Relaxed structures: Al2AsBi

One point defect at a time was put into Al2AsBi: Al vacancy; As-on-Al antisite; As interstitial. The perfect cell has 32 atoms. Its lattice was held, and the atoms relaxed.

A neutral Al vacancy in Al2AsBi (I-42d), 32-atom cell, relaxed in r2SCAN:
{"group": "C2", "cell": {"a": 12.047, "b": 12.047, "c": 13.386, "beta": 116.74}, "sites": [["Al", "2a", 0, 0.4505, 0], ["Al", "2b", 0, 0.2051, 0.5], ["Al", "2b", 0, 0.7064, 0.5], ["Al", "4c", 0.1348, 0.9389, 0.7595], ["Al", "4c", 0.1412, 0.4399, 0.7498], ["Al", "4c", 0.1463, 0.6887, 0.2465], ["Al", "4c", 0.1488, 0.1849, 0.2453], ["Al", "4c", 0.2467, 0.9203, 0.5037], ["Al", "4c", 0.2494, 0.6669, 0.9977], ["As", "4c", 0.1831, 0.8144, 0.6319], ["As", "4c", 0.1867, 0.3148, 0.6224], ["As", "4c", 0.1885, 0.0571, 0.1228], ["As", "4c", 0.1889, 0.5591, 0.1233], ["Bi", "4c", 0.0509, 0.8163, 0.8972], ["Bi", "4c", 0.0618, 0.3091, 0.8731], ["Bi", "4c", 0.0652, 0.5656, 0.3745], ["Bi", "4c", 0.0653, 0.0654, 0.3732]]}

A neutral Al vacancy in Al2AsBi (I-42d), 32-atom cell, relaxed in PBEsol:
{"group": "C2", "cell": {"a": 12.028, "b": 12.028, "c": 13.358, "beta": 116.76}, "sites": [["Al", "2a", 0, 0.45, 0], ["Al", "2b", 0, 0.2055, 0.5], ["Al", "2b", 0, 0.7064, 0.5], ["Al", "4c", 0.1359, 0.94, 0.7601], ["Al", "4c", 0.1441, 0.4406, 0.7511], ["Al", "4c", 0.1444, 0.6903, 0.2448], ["Al", "4c", 0.1481, 0.1822, 0.2431], ["Al", "4c", 0.2466, 0.6679, 0.9935], ["Al", "4c", 0.2481, 0.919, 0.5058], ["As", "4c", 0.1795, 0.0511, 0.1166], ["As", "4c", 0.1841, 0.8131, 0.6341], ["As", "4c", 0.1872, 0.3149, 0.6224], ["As", "4c", 0.188, 0.5609, 0.1216], ["Bi", "4c", 0.0497, 0.8225, 0.8995], ["Bi", "4c", 0.0631, 0.3083, 0.8733], ["Bi", "4c", 0.0639, 0.5658, 0.3729], ["Bi", "4c", 0.0663, 0.0648, 0.374]]}

A neutral As-on-Al antisite in Al2AsBi (I-42d), 32-atom cell, relaxed in r2SCAN:
32
Lattice="6.0233 -6.0233 0 -6.0233 -6.0233 0 -6.0233 0 -11.9537" pbc="T T T"
Bi -6.022 -0.02 -11.913
Al -4.253 -7.522 -10.474
Al -7.619 -4.493 -10.536
Al -4.231 -1.502 -10.476
Al -1.697 -4.527 -10.442
As -8.819 -6.067 -9.119
Bi -5.999 -8.994 -8.97
As -3.02 -5.997 -8.96
Bi -5.989 -2.959 -8.97
As -4.517 -10.872 -7.471
Al -7.505 -7.3 -7.457
Al -1.53 -7.3 -7.485
Al -4.517 -4.694 -7.471
Bi -3.036 -8.994 -5.972
As -6.015 -5.997 -5.982
Bi -3.046 -2.959 -5.972
As -0.216 -6.067 -5.823
Al -1.315 -10.55 -4.5
Al -4.782 -7.522 -4.468
Al 1.219 -7.525 -4.466
Al -1.416 -4.493 -4.406
As -0.025 -9.063 -2.978
Bi 3.01 -6.044 -3.029
As -0.021 -3.02 -2.976
Bi -3.08 -6.043 -2.928
Al -1.506 -7.747 -1.494
Al -4.559 -4.313 -1.45
Al 1.547 -4.313 -1.538
Al -1.506 -1.7 -1.494
Bi 0.069 -6.043 -0.06
As -2.987 -9.063 -0.01
As -2.99 -3.02 -0.013

A neutral As-on-Al antisite in Al2AsBi (I-42d), 32-atom cell, relaxed in PBEsol:
32
Lattice="6.0141 -6.0141 0 -6.0141 -6.0141 0 -6.0141 0 -11.9272" pbc="T T T"
Bi -6.013 -0.023 -11.886
Al -4.244 -7.512 -10.451
Al -7.613 -4.489 -10.509
Al -4.224 -1.5 -10.451
Al -1.695 -4.517 -10.419
As -8.827 -6.048 -9.078
Bi -5.993 -8.975 -8.952
Bi -5.981 -2.958 -8.951
As -3.016 -5.987 -8.941
As -4.511 -10.845 -7.454
Al -1.526 -7.288 -7.473
Al -4.511 -4.692 -7.454
Al -7.496 -7.288 -7.436
Bi -3.028 -8.975 -5.957
As -6.005 -5.987 -5.968
Bi -3.04 -2.958 -5.958
As -0.194 -6.048 -5.831
Al -1.312 -10.531 -4.49
Al -4.777 -7.512 -4.458
Al 1.217 -7.514 -4.458
Al -1.408 -4.489 -4.4
As -0.024 -9.049 -2.972
Bi 3.006 -6.037 -3.023
As -0.02 -3.018 -2.969
Bi -3.072 -6.037 -2.924
Al -1.504 -7.74 -1.491
Al 1.545 -4.306 -1.534
Al -1.504 -1.703 -1.491
Al -4.552 -4.306 -1.447
Bi 0.065 -6.037 -0.058
As -2.987 -3.018 -0.012
As 3.031 -3.035 -0.009

A neutral As interstitial in Al2AsBi (I-42d), 32-atom cell, relaxed in r2SCAN:
33
Lattice="6.0233 -6.0233 0 -6.0233 -6.0233 0 -6.0233 0 -11.9537" pbc="T T T"
As -8.978 -3.042 -11.877
Al -1.459 -4.412 -10.808
Al -4.291 -7.52 -10.49
Al -7.714 -4.534 -10.379
Al -4.201 -1.574 -10.416
As -3.508 -5.19 -9.949
Bi -6.02 -9.066 -8.974
As -9.006 -6.045 -8.926
Bi -5.97 -3.044 -8.884
As -3.396 -6.784 -8.138
Al -4.459 -10.755 -7.446
Al -7.541 -7.357 -7.448
Al -4.617 -4.846 -7.297
Al -1.323 -7.506 -7.17
Bi -2.983 -3.08 -5.996
As 0.138 -6.026 -5.89
Bi -2.976 -9.181 -5.772
As -6.163 -6.086 -5.831
Al -4.745 -7.566 -4.459
Al -1.213 -4.499 -4.506
Al 1.392 -7.593 -4.432
Al -1.336 -10.676 -4.257
Bi -3.001 -5.953 -3.123
As 0.044 -9.074 -2.964
As 0.028 -3.046 -2.944
Bi 2.989 -6.129 -2.794
Al -1.518 -7.666 -1.671
Al -4.413 -4.302 -1.496
Al 1.511 -4.317 -1.422
Al -1.445 -1.782 -1.414
As -2.934 -8.919 -0.154
Bi -5.821 -6.12 -0.063
Bi -0.097 -6.041 -0.034

A neutral As interstitial in Al2AsBi (I-42d), 32-atom cell, relaxed in PBEsol:
33
Lattice="6.0141 -6.0141 0 -6.0141 -6.0141 0 -6.0141 0 -11.9272" pbc="T T T"
As -8.947 -3.046 -11.857
Al -1.486 -4.479 -10.749
Al -4.29 -7.539 -10.486
Al -4.17 -1.587 -10.386
Al -7.691 -4.522 -10.342
As -3.604 -5.172 -9.925
Bi -6.029 -9.064 -8.964
As -8.991 -6.028 -8.903
Bi -5.959 -3.013 -8.856
As -3.469 -6.856 -8.108
Al -4.439 -10.71 -7.432
Al -7.515 -7.331 -7.436
Al -4.591 -4.826 -7.301
Al -1.323 -7.432 -7.175
Bi -2.961 -3.073 -5.989
As 0.158 -5.995 -5.877
Bi -2.945 -9.145 -5.764
As -6.144 -6.054 -5.827
Al -4.733 -7.546 -4.468
Al -1.191 -4.479 -4.491
Al 1.391 -7.587 -4.433
Al -1.334 -10.666 -4.233
Bi -2.999 -5.93 -3.126
As 0.046 -9.06 -2.959
As 0.049 -3.032 -2.937
Bi 2.969 -6.122 -2.776
Al -1.531 -7.664 -1.681
Al -4.408 -4.288 -1.488
Al 1.509 -4.303 -1.395
Al -1.434 -1.781 -1.418
As -2.906 -8.931 -0.131
Bi -5.795 -6.128 -0.06
Bi -0.106 -6.038 -0.036
